Trigonal W6Cu7 from first principles

This crystal was derived from W6Fe7 (R-3m) by replacing Fe by Cu.

The geometry is from PBEsol (420 eV cutoff) under symmetry constraints. Single-point runs followed with the hybrid HSE06 and the hybrid HSEsol. Values from the machine-learned potential PET-OMat-S follow a separate relaxation.

Computing times, on virtual CPUs of a shared AMD EPYC server
Method | k-points | One run
PBEsol | 8×8×8 | 77 s on 1 CPU
r2SCAN | 8×8×8 | 73 s on 1 CPU
HSE06 | 8×8×8 | 54 s on 16 CPUs
HSEsol | 8×8×8 | 66 s on 16 CPUs
PET-OMat-S | n/a | under 1 s on 1 CPU
One run is the wall time to compute the 13-atom cell from scratch, at fixed geometry with those k-points, plus any analysis of its bands, orbitals and charges, which differs between methods.

HSE06 tends to make a metal's bands too wide and its moments too large, so a GGA is often nearer to measurement. HSEsol tends to make a metal's bands too wide and its moments too large, so a GGA is often nearer to measurement. HSEsol is HSE06's screened hybrid on PBEsol in place of PBE. The density of states is a broadened average over interpolated bands, and can be 20% or more from the value at the Fermi level itself.

data_W6Cu7
_symmetry_space_group_name_H-M 'R-3m'
_symmetry_Int_Tables_number 166
_cell_length_a 4.778
_cell_length_b 4.778
_cell_length_c 25.786
_cell_angle_alpha 90
_cell_angle_beta 90
_cell_angle_gamma 120
loop_
_atom_site_label
_atom_site_fract_x
_atom_site_fract_y
_atom_site_fract_z
Cu1 0 0 0
Cu2 0.3363 0.1682 0.0759
W1 0 0 0.1668
W2 0 0 0.3499
W3 0 0 0.4532

At 0 K, PBEsol finds no imaginary vibration at the zone centre. In PBEsol it is unstable against its elements.

Property | Method and value
Formation energy (eV/atom) | PBEsol gives 0.229, PET-OMat-S gives 0.272
Volume per atom (Å³) | PBEsol gives 13.07, PET-OMat-S gives 13.52
Bulk modulus (GPa) | PBEsol gives 262, PET-OMat-S gives 229
Density of states within 0.4 eV of E_F (states/eV per atom) | PBEsol gives 0.72, HSE06 gives 0.48, HSEsol gives 0.48
Shear modulus (GPa) | PBEsol gives 86, PET-OMat-S gives 82
Debye temperature from elasticity (K) | PBEsol gives 340, PET-OMat-S gives 331
Highest phonon at Γ (cm⁻¹) | PBEsol gives 369, PET-OMat-S gives 365

It has no band gap in PBEsol. It has none in HSE06 or HSEsol either.